Relaxed structures: ZrSiC2

A uniaxial stress strained ZrSiC2 along [0001]. Positive strain is tensile. Indices refer to the conventional cell of the ordered crystal (R3m). The atoms and the rest of the lattice relaxed, so that the only stress is the imposed one.

ZrSiC2 (R3m), -0.8% uniaxial strain along [0001], relaxed in PBEsol (VASP):
{"group": "R3m", "cell": {"a": 3.294, "c": 16.75}, "sites": [["C", "3a", 0, 0, 0.0093], ["C", "3a", 0, 0, 0.4885], ["Si", "3a", 0, 0, 0.3759], ["Zr", "3a", 0, 0, 0.8763]]}

ZrSiC2 (R3m), -0.8% uniaxial strain along [0001], relaxed in PBE (CP2K):
{"group": "R3m", "cell": {"a": 3.316, "c": 16.822}, "sites": [["C", "3a", 0, 0, 0.5114], ["C", "3a", 0, 0, 0.9908], ["Si", "3a", 0, 0, 0.6238], ["Zr", "3a", 0, 0, 0.124]]}

ZrSiC2 (R3m), +0.8% uniaxial strain along [0001], relaxed in PBEsol (VASP):
{"group": "R3m", "cell": {"a": 3.28, "c": 17.02}, "sites": [["C", "3a", 0, 0, 0.0092], ["C", "3a", 0, 0, 0.4881], ["Si", "3a", 0, 0, 0.3761], ["Zr", "3a", 0, 0, 0.8766]]}

ZrSiC2 (R3m), +0.8% uniaxial strain along [0001], relaxed in PBE (CP2K):
{"group": "R3m", "cell": {"a": 3.302, "c": 17.094}, "sites": [["C", "3a", 0, 0, 0.0092], ["C", "3a", 0, 0, 0.4882], ["Si", "3a", 0, 0, 0.3763], ["Zr", "3a", 0, 0, 0.8763]]}

ZrSiC2 (R3m), +1.6% uniaxial strain along [0001], relaxed in PBEsol (VASP):
{"group": "R3m", "cell": {"a": 3.274, "c": 17.155}, "sites": [["C", "3a", 0, 0, 0.0092], ["C", "3a", 0, 0, 0.4879], ["Si", "3a", 0, 0, 0.3762], ["Zr", "3a", 0, 0, 0.8767]]}

ZrSiC2 (R3m), +1.6% uniaxial strain along [0001], relaxed in PBE (CP2K):
{"group": "R3m", "cell": {"a": 3.296, "c": 17.229}, "sites": [["C", "3a", 0, 0, 0.512], ["C", "3a", 0, 0, 0.9908], ["Si", "3a", 0, 0, 0.6236], ["Zr", "3a", 0, 0, 0.1236]]}

ZrSiC2 (R3m), +1.6% uniaxial strain along [0001], other dimensions held, relaxed in PBEsol (VASP):
{"group": "R3m", "cell": {"a": 3.287, "c": 17.155}, "sites": [["C", "3a", 0, 0, 0.512], ["C", "3a", 0, 0, 0.9908], ["Si", "3a", 0, 0, 0.6238], ["Zr", "3a", 0, 0, 0.1234]]}

ZrSiC2 (R3m), +1.6% uniaxial strain along [0001], other dimensions held, relaxed in PBE (CP2K):
{"group": "R3m", "cell": {"a": 3.309, "c": 17.229}, "sites": [["C", "3a", 0, 0, 0.0092], ["C", "3a", 0, 0, 0.4881], ["Si", "3a", 0, 0, 0.3764], ["Zr", "3a", 0, 0, 0.8763]]}
